Magnetic moments of Rb2Mn3O4 (C2/c)

The starting structure is Materials Project mp-1188117.

Method
VASP relaxed the atoms and the lattice in PBE+U, with PBE PAW potentials (O, Mn_pv, Rb_sv), a 520 eV cutoff, Gaussian smearing of 0.05 eV, U = 3.9 eV on Mn d and 4×4×4 k-points along the computed cell's own vectors. r2SCAN was run once at that geometry, with no U, from the same starting spins. The spins are collinear and spin–orbit coupling is left out, so no moment has an orbital part. An atom's moment is the part within a sphere round it, so the atoms' moments needn't add up to the cell's. In a test, such moments on V to Ni lay typically 0.2 to 0.4 μB from measured ordered moments. In a test, a search of spin orders like the one below ended with antiparallel spins for three in four known antiferromagnets, and with parallel ones for seven in eight ferromagnets.

Computing times, on virtual CPUs of a shared Intel Xeon server
Method | k-points | Work | Runs | Total CPU time
PBE+U (VASP) | 4×4×4 | 1 cell of 18 atoms, relaxed | 9 | 4.1 h
r2SCAN (VASP) | 4×4×4 | 1 cell of 18 atoms, fixed geometry | 1 | 70 min
A total includes any relaxation, mostly from another method's geometry, and further runs for band edges, spin states, other properties or references, whose cells and meshes can differ.

The PBE+U formation energy is against the pure elements, each relaxed by the same method but with no U on Mn. It includes the fitted corrections of Wang et al. (2021) that the Materials Project uses: −0.687 eV for each O and −1.668 eV for each Mn. In a test on known compounds, such values lay typically 0.05 eV per atom from measured enthalpies, and over 0.18 in one case of ten. It doesn't show whether the crystal is stable against other compounds.

Results
Property | Method and value
Net spin moment of the 18-atom cell | PBE+U gives 0.00 μB, r2SCAN gives 0.00 μB
Formation energy | PBE+U gives −1.789 eV/atom
Volume | PBE+U gives 17.46 Å³ per atom

In PBE+U the state given has antiparallel spins that cancel, and a gap at the computed k-points. Its spins started with sizes of 5 μB on Mn. The crystal was first relaxed from a start with parallel spins, and two other patterns of signs were then tried at that geometry. The lower lay 86 meV per atom of Mn below the first state, so it was relaxed in its turn and is the one given. The first had parallel spins, with a net moment of 30.00 μB for this cell. An order that wasn't tried may lie lower. The relaxation kept the symmetry of the atoms and their starting spins. Any distortions of under 0.02 Å were then averaged out.

Structure
The crystal is monoclinic (C2/c). Its 18-atom cell in fractional coordinates:
a, b, c = 8.604, 8.604, 5.976 Å; α, β, γ = 101.41°, 101.41°, 46.69°
O 0.2296 0.8938 0.0443
O 0.1062 0.7704 0.4557
O 0.7704 0.1062 0.9557
O 0.8938 0.2296 0.5443
O 0.1174 0.3637 0.2838
O 0.6363 0.8826 0.2162
O 0.8826 0.6363 0.7162
O 0.3637 0.1174 0.7838
Mn 0.9807 0.0193 0.25
Mn 0.0193 0.9807 0.75
Mn 0.3103 0.0772 0.0837
Mn 0.9228 0.6897 0.4163
Mn 0.6897 0.9228 0.9163
Mn 0.0772 0.3103 0.5837
Rb 0.7451 0.4888 0.9929
Rb 0.5112 0.2549 0.5071
Rb 0.2549 0.5112 0.0071
Rb 0.4888 0.7451 0.4929

Spin moments in μB, in the same order of atoms:
PBE+U: 0.03 0.03 −0.03 −0.03 0.02 0.02 −0.03 −0.03 4.51 −4.51 4.50 4.50 −4.50 −4.50 0.00 0.00 0.00 0.00
r2SCAN: 0.05 0.05 −0.05 −0.05 0.04 0.04 −0.04 −0.04 4.38 −4.38 4.36 4.36 −4.36 −4.36 0.00 0.00 0.00 0.00